Relaxed structures: MgCdZn2O4

Films of MgCdZn2O4 with (010) faces were cut to different thicknesses. Each has the bulk's composition, and bare surfaces. Indices refer to the conventional cell of the ordered crystal (Amm2). The in-plane lattice was held at the bulk's, and all atoms relaxed.

The (010) surface of MgCdZn2O4 (Amm2), 4.0 Å film, relaxed in r2SCAN (VASP):
8
Lattice="8.2699 0 0 0 3.323 0 0 0 16.0055" pbc="T T F"
O 0.185 0 6.611
Zn 4.018 1.661 6.657
Mg 1.497 0 8.003
Cd 6.89 0 8.003
O 2.632 1.661 8.003
O 5.386 1.661 8.003
Zn 4.018 1.661 9.348
O 0.185 0 9.395

The (010) surface of MgCdZn2O4 (Amm2), 8.0 Å film, relaxed in r2SCAN (VASP):
16
Lattice="8.2699 0 0 0 3.323 0 0 0 20.0025" pbc="T T F"
O 5.403 1.661 6.015
Cd 6.855 0 6.11
O 0.561 0 6.39
Zn 3.86 1.661 6.857
Mg 1.387 0 8.045
O 2.612 1.661 8.19
O 0.318 0 9.689
Zn 3.814 1.661 9.769
Zn 7.949 1.661 10.234
O 4.453 0 10.314
O 6.747 1.661 11.813
Mg 5.522 0 11.958
Zn 7.995 1.661 13.146
O 4.696 0 13.613
Cd 2.72 0 13.893
O 1.268 1.661 13.988

The (010) surface of MgCdZn2O4 (Amm2), 12.0 Å film, relaxed in r2SCAN (VASP):
24
Lattice="8.2699 0 0 0 3.323 0 0 0 23.9994" pbc="T T F"
O 0.541 0 6.668
Zn 3.627 1.661 6.938
Cd 6.9 0 7.51
O 5.367 1.661 7.69
Mg 1.434 0 8.36
O 2.556 1.661 8.492
Zn 4.347 1.661 9.518
O 8.161 0 9.574
O 4.429 0 10.512
Zn 8.143 1.661 10.587
Cd 2.688 0 12
Mg 5.754 0 12
O 1.33 1.661 12
O 6.727 1.661 12
Zn 8.143 1.661 13.413
O 4.429 0 13.487
O 8.161 0 14.425
Zn 4.347 1.661 14.482
O 2.556 1.661 15.507
Mg 1.434 0 15.639
O 5.367 1.661 16.31
Cd 6.9 0 16.489
Zn 3.627 1.661 17.061
O 0.541 0 17.332
